Relaxed structures: Co2CuAg

The amount of Au in Co2CuAg was varied, by putting it in place of one Co atom (next to 6 Co and 6 Cu) in cells of 32 and 8 atoms. In each cell the atoms and the lattice relaxed.

Co2CuAg (P-6m2), spin-polarized, relaxed in PBEsol (our DFT code):
{"group": "P-6m2", "cell": {"a": 2.58, "c": 17.242}, "sites": [["Ag", "2g", 0, 0, 0.367], ["Co", "1e", "2/3", "1/3", 0], ["Co", "1f", "2/3", "1/3", 0.5], ["Co", "2i", "2/3", "1/3", 0.2337], ["Cu", "2g", 0, 0, 0.1171]]}

Co2CuAg (P-6m2), spin-polarized, relaxed in PBE+rVV10L (VASP):
{"group": "P-6m2", "cell": {"a": 2.61, "c": 17.526}, "sites": [["Ag", "2g", 0, 0, 0.3672], ["Co", "1e", "2/3", "1/3", 0], ["Co", "1f", "2/3", "1/3", 0.5], ["Co", "2i", "2/3", "1/3", 0.234], ["Cu", "2g", 0, 0, 0.1172]]}

Co2CuAg (P-6m2), spin-polarized, relaxed in SCAN (VASP):
{"group": "P-6m2", "cell": {"a": 2.587, "c": 17.575}, "sites": [["Ag", "2g", 0, 0, 0.3668], ["Co", "1e", "2/3", "1/3", 0], ["Co", "1f", "2/3", "1/3", 0.5], ["Co", "2i", "2/3", "1/3", 0.2335], ["Cu", "2g", 0, 0, 0.117]]}

Au substituting for Co (next to 6 Co and 6 Cu) in Co2CuAg (P-6m2), 6.25% Au, spin-polarized, relaxed in PBEsol (our DFT code):
{"group": "P-6m2", "cell": {"a": 5.188, "c": 17.321}, "sites": [["Ag", "2i", "2/3", "1/3", 0.3698], ["Ag", "6n", 0.1667, 0.3334, 0.3677], ["Au", "1a", 0, 0, 0], ["Co", "1b", 0, 0, 0.5], ["Co", "2g", 0, 0, 0.2358], ["Co", "3j", 0.0088, 0.5044, 0], ["Co", "3k", 0.0025, 0.5012, 0.5], ["Co", "6n", 0.5029, 0.0058, 0.236], ["Cu", "2i", "2/3", "1/3", 0.1171], ["Cu", "6n", 0.1701, 0.3402, 0.1218]]}

Au substituting for Co (next to 6 Co and 6 Cu) in Co2CuAg (P-6m2), 25% Au, spin-polarized, relaxed in PBEsol (our DFT code):
8
Lattice="2.6587 0 0 -1.3294 2.3025 0 0 0 17.4398" pbc="T T T"
Au 1.329 0.767 2.18
Cu 0 0 4.46
Co 1.329 0.767 6.408
Ag 0 0 8.658
Co 1.329 0.767 10.9
Ag 0 0 13.142
Co 1.329 0.767 15.392
Cu 0 0 17.34

Au substituting for Co (next to 6 Co and 6 Cu) in Co2CuAg (P-6m2), 25% Au, spin-polarized, relaxed in PBE+rVV10L (VASP):
8
Lattice="2.6899 0 0 -1.345 2.3295 0 0 0 17.7263" pbc="T T T"
Au 1.345 0.777 2.216
Cu 0 0 4.529
Co 1.345 0.777 6.509
Ag 0 0 8.798
Co 1.345 0.777 11.079
Ag 0 0 13.36
Co 1.345 0.777 15.649
Cu 0 0 17.629
